Relaxed structures: MnTiO3

Biaxial strain was applied to MnTiO3 in the (0001) plane. Positive strain is tensile. The atoms and the rest of the lattice relaxed, so that the only stress is the imposed one.

MnTiO3 (R-3), -1.5% biaxial strain in the (0001) plane, spin-polarized, relaxed in PBEsol (VASP):
{"group": "R-3", "cell": {"a": 5.002, "c": 14.286}, "sites": [["Mn", "6c", 0, 0, 0.3544], ["O", "18f", 0.0172, 0.6486, 0.4213], ["Ti", "6c", 0, 0, 0.1479]]}

MnTiO3 (R-3), -3% biaxial strain in the (0001) plane, spin-polarized, relaxed in PBEsol (VASP):
{"group": "R-3", "cell": {"a": 4.926, "c": 14.485}, "sites": [["Mn", "6c", 0, 0, 0.3523], ["O", "18f", 0.0153, 0.316, 0.7548], ["Ti", "6c", 0, 0, 0.1486]]}

MnTiO3 (R-3), -4.5% biaxial strain in the (0001) plane, spin-polarized, relaxed in PBEsol (VASP):
{"group": "R-3", "cell": {"a": 4.85, "c": 14.686}, "sites": [["Mn", "6c", 0, 0, 0.3503], ["O", "18f", 0.0122, 0.6963, 0.7548], ["Ti", "6c", 0, 0, 0.1492]]}

MnTiO3 (R-3), -4.5% biaxial strain in the (0001) plane, other dimensions held, spin-polarized, relaxed in PBEsol (VASP):
{"group": "R-3", "cell": {"a": 4.85, "c": 14.089}, "sites": [["Mn", "6c", 0, 0, 0.3515], ["O", "18f", 0.0113, 0.6964, 0.7535], ["Ti", "6c", 0, 0, 0.1491]]}
